ScTi3Si2 (Fmm2)

This crystal was derived from Zr2Si (I4/mcm) by replacing 75% of the Zr by Ti in an ordered pattern, then replacing Zr by Sc.

VASP relaxed the cell in r2SCAN, with PBE PAW potentials (Si, Sc_sv, Ti_sv), a 450 eV cutoff, Gaussian smearing of 0.1 eV. That geometry also served for r2SCAN-L (VASP). A copy was also relaxed with PBEsol (GPAW) and the machine-learned potential PET-OMat-S.

Computing times, on virtual CPUs of a shared Intel Xeon server
Method | k-points | One run
r2SCAN (VASP) | 9×9×9 | not given
r2SCAN (GPAW) | 9×9×9 | 8.3 min on 8 CPUs
PBEsol (GPAW) | 9×9×9 | 4.1 min on 4 CPUs
r2SCAN-L (VASP) | 9×9×9 | not given
PET-OMat-S | n/a | under 1 s on 1 CPU
One run is the wall time to compute the 6-atom cell from scratch, at fixed geometry with those k-points, plus any analysis of its bands, orbitals and charges, which differs between methods.

r2SCAN-L is an orbital-free form of r2SCAN, which takes the density's Laplacian in place of the kinetic energy density. The density of states is a broadened average over interpolated bands, and can be 20% or more from the value at the Fermi level itself.

data_ScTi3Si2
_symmetry_space_group_name_H-M 'Fmm2'
_symmetry_Int_Tables_number 42
_cell_length_a 5.003
_cell_length_b 9.037
_cell_length_c 8.749
_cell_angle_alpha 90
_cell_angle_beta 90
_cell_angle_gamma 90
loop_
_atom_site_label
_atom_site_fract_x
_atom_site_fract_y
_atom_site_fract_z
Si1 0.25 0.25 0.2451
Ti1 0 0 0.1633
Sc1 0 0 0.8494
Ti2 0 0.1522 0.4986

Formation energy (eV/atom): r2SCAN gives −0.633, PBEsol gives −0.652, PET-OMat-S gives −0.609
Volume per atom (Å³): r2SCAN gives 16.48, PBEsol gives 16.10, PET-OMat-S gives 16.58
Bulk modulus (GPa): PET-OMat-S gives 117
Density of states at E_F (states/eV per atom): r2SCAN gives 0.76, PBEsol gives 0.94, r2SCAN-L gives 0.85

It has no band gap in r2SCAN, and the states at the Fermi level are mainly Ti d.

At 0 K, PET-OMat-S finds no imaginary vibration in a supercell of 48 atoms.